Computed properties of Mg2Pb3Se3Te2 (Imm2)

The starting structure is that of PbSe (Fm-3m), with 2/5 of the Pb replaced by Mg and 2/5 of the Se replaced by Te in one ordered arrangement.

How was it computed?
r2SCAN: meta-GGA DFT (VASP), gave the structure
HSE06: hybrid DFT (VASP), at the r2SCAN geometry

Computing times, on virtual CPUs of a shared Intel Xeon server
Method | k-points | One run
r2SCAN (VASP) | 6×6×6 | not given
SCAN+rVV10 (VASP) | 6×6×6 | not given
TASK (GPAW) | 6×6×6 | 21 min on 6 CPUs
r2SCAN0 (VASP) | 3×3×3 | not given
HSE06 (VASP) | 3×3×3 | not given
One run is the wall time to compute the 10-atom cell from scratch, at fixed geometry with those k-points, plus any analysis of its bands, orbitals and charges, which differs between methods.

A machine-learned potential finds that this structure, once disturbed, distorts and gains at least 12 meV per atom. Spin-orbit coupling is left out of the properties listed below, though the crystal holds Pb and Te. Optical values are for the mean permittivity over polarisations, from direct transitions, broadened by 0.1 eV or more, and lack excitons, local fields and phonons. They have a k-mesh of their own (8×8×8), which can leave them a few per cent off. For HSE06 they come from the transitions of r2SCAN, all moved by the difference between the direct gaps, which can jump by a few tenths of an eV where that gap changes its k-point or its bands. The onset of absorption is not the band gap. In tests on known crystals, it was typically 23% too low in PBEsol and 8% too low in r2SCAN, but 9% too high with the hybrid HSE06.

Where are the atoms?
{"space_group": "Imm2 (No. 44)", "abc_angstrom": [4.254, 6.155, 21.617], "angles": [90, 90, 90], "sites": [["Mg", "2a", 0, 0, 0.001], ["Mg", "2a", 0, 0, 0.8147], ["Se", "2b", 0.5, 0, 0.082], ["Se", "2b", 0.5, 0, 0.2945], ["Se", "2b", 0, 0.5, 0.4], ["Te", "2b", 0.5, 0, 0.4983], ["Te", "2b", 0, 0.5, 0.2201], ["Pb", "2a", 0, 0, 0.6034], ["Pb", "2a", 0, 0, 0.1957], ["Pb", "2a", 0, 0, 0.3903]]}

What is known of its stability?
At 0 K, the machine-learned potential PET-OMat-S finds it unstable, with imaginary vibration at the zone centre (down to 113i cm⁻¹).

What does the calculation predict?
Property | r2SCAN | HSE06
Band gap (eV) | 1.18 | 1.33
Formation energy (eV/atom) | −0.793 | n/a
Volume per atom (Å³) | 28.30 | n/a
Onset of strong absorption (10 per μm), in eV | 1.88 | 2.00

In r2SCAN the gap is nearly direct; the valence edge is mainly Te p, Se p and Pb s. r2SCAN0 typically makes a semiconductor's gap 0.7 eV too wide. The hybrid r2SCAN0 in the program VASP disagrees on the band gap, giving 2.10 eV. TASK in the program GPAW disagrees on the band gap, giving 1.74 eV.